Crystal record: Ag5CoAl4 (P4/mmm)

This crystal was modelled from Ir5CoAl4 (P4/mmm) by replacing Ir by Ag.

Method
The geometry is from PBEsol (VASP, 500 eV cutoff) under symmetry constraints. Values from the machine-learned potential PET-OMat-S, r2SCAN (VASP) and BEEF-vdW (VASP) follow a separate relaxation.

Computing times, on virtual CPUs of a shared Intel Xeon server
Method | k-points | One run
PBEsol (VASP) | 10×10×2 | not given
BEEF-vdW (VASP) | 10×10×2 | not given
r2SCAN (VASP) | 10×10×2 | not given
PET-OMat-S | n/a | under 1 s on 1 CPU
PBEsol+DMFT (w2dynamics) | 10×10×2 | 12 min on 8 CPUs
One run is the wall time to compute the 10-atom cell from scratch, at fixed geometry with those k-points, plus any analysis of its bands, orbitals and charges, which differs between methods. DMFT's k-points and times are for primitive cells, which can have fewer atoms, and one run covers its bands and all the iterations of its loop.

A machine-learned potential finds that this structure, once disturbed, distorts and gains at least 44 meV per atom. BEEF-vdW is a GGA with nonlocal correlation for dispersion forces, fitted with surface chemistry in mind. The density of states is a broadened average over interpolated bands, and can be 20% or more from the value at the Fermi level itself. The spins were started parallel, and another order may lie lower.

Properties
Formation energy (eV/atom): PBEsol gives 0.055, PET-OMat-S gives 0.076, r2SCAN gives 0.119, BEEF-vdW gives 0.136
Spin moment per atom (μB): PBEsol gives 0.13, r2SCAN gives 0.17, BEEF-vdW gives 0.14
Volume per atom (Å³): PBEsol gives 15.53, PET-OMat-S gives 16.34, r2SCAN gives 15.89, BEEF-vdW gives 16.71
Density of states at E_F (states/eV per atom): PBEsol gives 0.54, r2SCAN gives 0.43, BEEF-vdW gives 0.58

It has no band gap in PBEsol. Dynamical mean-field theory (PBEsol+DMFT in w2dynamics; U = 7.3 eV and J = 0.88 eV on Co d) describes the paramagnet at 600 K. Such results depend on U and J. The paramagnet is a metal whose quasiparticles are damped, so its mass enhancement is rough. It has a mass enhancement of 2.8 and unscreened d moments of up to 1.2 μB.

Stability
At 0 K, PET-OMat-S finds it unstable against strain. In PBEsol it is unstable against its elements.

Structure
The crystal is tetragonal (P4/mmm). Its primitive cell in POSCAR format:
Ag5CoAl4
1.0
-3.2906 0 0
0 -3.2906 0
0 0 14.3429
Al Co Ag
4 1 5
Direct
0 0 0.1843
0 0 0.8157
0 0 0.3965
0 0 0.6035
0 0 0
0.5 0.5 0.5
0.5 0.5 0.0958
0.5 0.5 0.9042
0.5 0.5 0.2968
0.5 0.5 0.7032